MgV2I6 (C2/m)

MgV2I6 was modelled from MgV2Cl6 (C2/m) by replacing Cl by I.

Method
The geometry is from r2SCAN+D3(BJ) (500 eV cutoff) under symmetry constraints. Values from the hybrid HSE06+D3(BJ) and rVV10 follow a separate relaxation.

Computing times, on virtual CPUs of a shared Intel Xeon server
Method | k-points | One run
r2SCAN+D3(BJ) | 6×6×3 | 3.7 min on 2 CPUs
rVV10 | 6×6×3 | 2.7 min on 2 CPUs
r2SCAN | 6×6×3 | 81 s on 4 CPUs
HISS | 4×4×2 | 3.2 min on 4 CPUs
HSE06+D3(BJ) | 4×4×2 | 2 min on 4 CPUs
PBEsol+DMFT (w2dynamics) | 8×8×4 | not given
One run is the wall time to compute the 9-atom cell from scratch, at fixed geometry with those k-points, plus any analysis of its bands, orbitals and charges, which differs between methods. Semilocal runs correct the energies, forces and stresses of HSE06+D3(BJ) for a coarse k-mesh, and a single run's time leaves them out. DMFT's k-points and times are for primitive cells, which can have fewer atoms, and one run covers its bands and all the iterations of its loop.

Spin-orbit coupling is left out of the properties listed below, though the crystal holds I. The formation energy's elemental references include the I2 molecule. HSE06+D3(BJ): In tests on layered crystals, this functional made a layer's own lattice about 1% too small, and put the layers about 3% too close. The HSE06+D3(BJ) k-mesh is coarse, which can put its gap about 0.05 eV off. Bulk MgV2I6 was computed with parallel spins. At its relaxed geometry under rVV10, one antiparallel start ends within 15 meV per magnetic atom, so the true order is left open.

Structure
data_MgV2I6
_symmetry_space_group_name_H-M 'C2/m'
_symmetry_Int_Tables_number 12
_cell_length_a 15.315
_cell_length_b 4.105
_cell_length_c 9.826
_cell_angle_alpha 90
_cell_angle_beta 106.17
_cell_angle_gamma 90
loop_
_atom_site_label
_atom_site_fract_x
_atom_site_fract_y
_atom_site_fract_z
Mg1 0 0 0
I1 0.033 0 0.3058
I2 0.2999 0 0.3668
I3 0.6384 0 0.0339
V1 0.6664 0 0.3333

Properties
Property | Method and value
Band gap (eV) | r2SCAN+D3(BJ) gives 2.08, HSE06+D3(BJ) gives 3.54, rVV10 gives 1.18
Formation energy (eV/atom) | r2SCAN+D3(BJ) gives −1.209, HSE06+D3(BJ) gives −1.427, rVV10 gives −0.999
Spin moment per atom (μB) | r2SCAN+D3(BJ) gives 0.67, HSE06+D3(BJ) gives 0.67, rVV10 gives 0.67
Volume per atom (Å³) | r2SCAN+D3(BJ) gives 32.97, HSE06+D3(BJ) gives 30.90, rVV10 gives 33.06

In r2SCAN+D3(BJ) the valence edge is mainly V d; the conduction edge is mainly V d. The hybrid HISS in a DFT program disagrees on the band gap, giving 4.58 eV. Dynamical mean-field theory (PBEsol+DMFT in w2dynamics; U = 5.8 eV and J = 0.64 eV on V d; a static U of 3 eV on I p) describes the paramagnet at 600 K. Such results depend on U and J, and a gap is typically 0.6 eV off. The paramagnet is an insulator, whose states are 86% V d just below the gap and 82% just above. It has a gap of about 2.5 eV and unscreened d moments of up to 3.0 μB.

Stability
At 0 K, r2SCAN+D3(BJ) finds no imaginary vibration at the zone centre.